Zn2SnSiO6 (P21/c)

The starting structure is that of MgSiO3 (Pnma), with Mg replaced by Zn and half of the Si replaced by Sn in one ordered arrangement.

r2SCAN: meta-GGA DFT (VASP), gave the structure
HSE06@PBE: hybrid DFT (GPAW), at the r2SCAN geometry
PBEsol: plane-wave DFT (VASP), relaxed for itself

Computing times, on virtual CPUs of a shared Intel Xeon server
Method | k-points | One run
r2SCAN (VASP) | 5×4×3 | not given
r2SCAN (GPAW) | 5×4×3 | 9.6 min on 8 CPUs
PBEsol (VASP) | 5×4×3 | not given
LAK (VASP) | 5×4×3 | not given
HSE06@PBE (GPAW) | 3×2×2 | 5.9 min on 4 CPUs
One run is the wall time to compute the 20-atom cell from scratch, at fixed geometry with those k-points, plus any analysis of its bands, orbitals and charges, which differs between methods.

The crystal is monoclinic (P21/c). Its primitive cell in POSCAR format:
Zn2SnSiO6
1.0
-5.0478 0 0.021
0 -5.1319 0
5.0175 0 7.3998
O Si Zn Sn
12 2 4 2
Direct
0.9062 0.2051 0.0668
0.24 0.331 0.9425
0.0938 0.7051 0.4332
0.76 0.831 0.5575
0.0938 0.7949 0.9332
0.76 0.669 0.0575
0.9062 0.2949 0.5668
0.24 0.169 0.4425
0.653 0.4347 0.7685
0.653 0.0653 0.2685
0.347 0.9347 0.7315
0.347 0.5653 0.2315
0 0 0.5
0 0.5 0
0.2496 0.5364 0.7517
0.2496 0.9636 0.2517
0.7504 0.0364 0.7483
0.7504 0.4636 0.2483
0.5 0.5 0.5
0.5 0 0

Zn has 4 O at 2.02 to 2.13 Å; Si has 6 O at 1.78 to 1.85 Å; Sn has 6 O at 2.03 to 2.10 Å.

Band gap (eV): r2SCAN gives 2.95, HSE06@PBE gives 4.09, PBEsol gives 2.14
Formation energy (eV/atom): r2SCAN gives −2.002, PBEsol gives −1.875
Volume per atom (Å³): r2SCAN gives 9.61, PBEsol gives 9.64
Harmonic-mean electron mass (m_e): r2SCAN gives 0.265, PBEsol gives 0.237

In r2SCAN the gap is direct; the valence edge is mainly O p; the conduction edge is mainly O s, Zn s and Sn s.

At 0 K, the machine-learned potential SevenNet-0 finds no imaginary vibration in a supercell of 80 atoms.